Relaxed structures: CaMgPt2Al2

Films of CaMgPt2Al2 with (10-10) faces were cut to different thicknesses. Each has the bulk's composition, and bare surfaces. The in-plane lattice was held at the bulk's, and all atoms relaxed.

CaMgPt2Al2 (P-3m1), relaxed in PBEsol (VASP):
{"group": "P-3m1", "cell": {"a": 4.372, "c": 6.727}, "sites": [["Al", "2d", "1/3", "2/3", 0.6914], ["Ca", "1a", 0, 0, 0], ["Mg", "1b", 0, 0, 0.5], ["Pt", "2d", "1/3", "2/3", 0.2986]]}

The (10-10) surface of CaMgPt2Al2 (P-3m1), 3.8 Å film, relaxed in r2SCAN (VASP):
6
Lattice="4.3667 0 0 0 6.9117 0 0 0 15.5306" pbc="T T F"
Al 0 4.438 6.068
Pt 0 2.035 7.123
Ca 2.183 0 7.765
Mg 2.183 3.456 7.765
Pt 0 4.876 8.408
Al 0 2.474 9.462

The (10-10) surface of CaMgPt2Al2 (P-3m1), 3.8 Å film, relaxed in PBEsol (VASP):
6
Lattice="4.3723 0 0 0 6.7278 0 0 0 15.5306" pbc="T T F"
Al 0 4.385 6.088
Pt 0 1.956 7.088
Ca 2.186 0 7.765
Mg 2.186 3.364 7.765
Pt 0 4.772 8.443
Al 0 2.342 9.443

The (10-10) surface of CaMgPt2Al2 (P-3m1), 7.6 Å film, relaxed in r2SCAN (VASP):
12
Lattice="4.3667 0 0 0 6.9117 0 0 0 19.3264" pbc="T T F"
Al 0 4.454 6.522
Pt 0 2.047 6.779
Mg 2.183 3.208 7.696
Ca 2.183 6.885 7.806
Pt 0 4.897 8.978
Al 0 2.221 9.166
Al 2.183 4.691 10.161
Pt 2.183 2.015 10.348
Ca 0 0.027 11.521
Mg 0 3.704 11.63
Pt 2.183 4.865 12.547
Al 2.183 2.458 12.804

The (10-10) surface of CaMgPt2Al2 (P-3m1), 7.6 Å film, relaxed in PBEsol (VASP):
12
Lattice="4.3723 0 0 0 6.7278 0 0 0 19.3264" pbc="T T F"
Al 0 4.383 6.514
Pt 0 1.967 6.768
Mg 2.186 3.146 7.69
Ca 2.186 6.705 7.787
Pt 0 4.794 8.989
Al 0 2.131 9.157
Al 2.186 4.597 10.17
Pt 2.186 1.934 10.337
Ca 0 0.023 11.539
Mg 0 3.581 11.637
Pt 2.186 4.761 12.558
Al 2.186 2.344 12.812

The (10-10) surface of CaMgPt2Al2 (P-3m1), 11.4 Å film, relaxed in r2SCAN (VASP):
18
Lattice="4.3667 0 0 0 6.9117 0 0 0 23.1222" pbc="T T F"
Al 0 4.566 6.536
Pt 0 2.119 6.743
Mg 2.183 3.31 7.711
Ca 2.183 0.022 7.843
Pt 0 4.913 9.008
Al 0 2.203 9.121
Al 2.183 4.726 10.219
Pt 2.183 2.109 10.367
Ca 0 0 11.561
Mg 0 3.456 11.561
Pt 2.183 4.802 12.755
Al 2.183 2.185 12.903
Al 0 4.708 14.001
Pt 0 1.999 14.115
Ca 2.183 6.89 15.279
Mg 2.183 3.602 15.411
Pt 0 4.793 16.379
Al 0 2.346 16.586

The (10-10) surface of CaMgPt2Al2 (P-3m1), 11.4 Å film, relaxed in PBEsol (VASP):
18
Lattice="4.3723 0 0 0 6.7278 0 0 0 23.1222" pbc="T T F"
Al 0 4.483 6.513
Pt 0 2.026 6.729
Mg 2.186 3.235 7.698
Ca 2.186 0.019 7.795
Pt 0 4.792 9.014
Al 0 2.106 9.11
Al 2.186 4.632 10.225
Pt 2.186 2.006 10.358
Ca 0 0 11.561
Mg 0 3.364 11.561
Pt 2.186 4.722 12.765
Al 2.186 2.096 12.897
Al 0 4.622 14.012
Pt 0 1.936 14.108
Ca 2.186 6.708 15.327
Mg 2.186 3.493 15.425
Pt 0 4.701 16.394
Al 0 2.245 16.609

The (10-10) surface of CaMgPt2Al2 (P-3m1), 15.2 Å film, relaxed in r2SCAN (VASP):
24
Lattice="4.3667 0 0 0 6.9117 0 0 0 26.9181" pbc="T T F"
Al 0 4.592 6.578
Pt 0 2.141 6.727
Mg 2.183 3.3 7.715
Ca 2.183 0.019 7.848
Pt 0 4.922 9.045
Al 0 2.207 9.114
Al 2.183 4.696 10.236
Pt 2.183 2.093 10.331
Ca 0 0.008 11.588
Mg 0 3.454 11.587
Pt 2.183 4.787 12.764
Al 2.183 2.147 12.858
Al 0 4.765 14.06
Pt 0 2.125 14.155
Mg 2.183 3.458 15.331
Ca 2.183 6.904 15.33
Pt 0 4.819 16.587
Al 0 2.216 16.682
Al 2.183 4.705 17.804
Pt 2.183 1.99 17.873
Ca 0 6.893 19.07
Mg 0 3.612 19.203
Pt 2.183 4.771 20.191
Al 2.183 2.32 20.34

The (10-10) surface of CaMgPt2Al2 (P-3m1), 15.2 Å film, relaxed in PBEsol (VASP):
24
Lattice="4.3723 0 0 0 6.7278 0 0 0 26.9181" pbc="T T F"
Al 0 4.513 6.545
Pt 0 2.051 6.715
Mg 2.186 3.234 7.694
Ca 2.186 0.026 7.802
Pt 0 4.813 9.036
Al 0 2.122 9.102
Al 2.186 4.608 10.232
Pt 2.186 1.999 10.321
Ca 0 0.005 11.566
Mg 0 3.365 11.584
Al 2.186 2.057 12.85
Pt 2.186 4.705 12.768
Al 0 4.671 14.069
Pt 0 2.023 14.15
Mg 2.186 3.363 15.334
Ca 2.186 6.723 15.352
Pt 0 4.729 16.597
Al 0 2.12 16.686
Al 2.186 4.606 17.816
Pt 2.186 1.915 17.882
Ca 0 6.702 19.116
Mg 0 3.493 19.224
Pt 2.186 4.677 20.203
Al 2.186 2.215 20.373
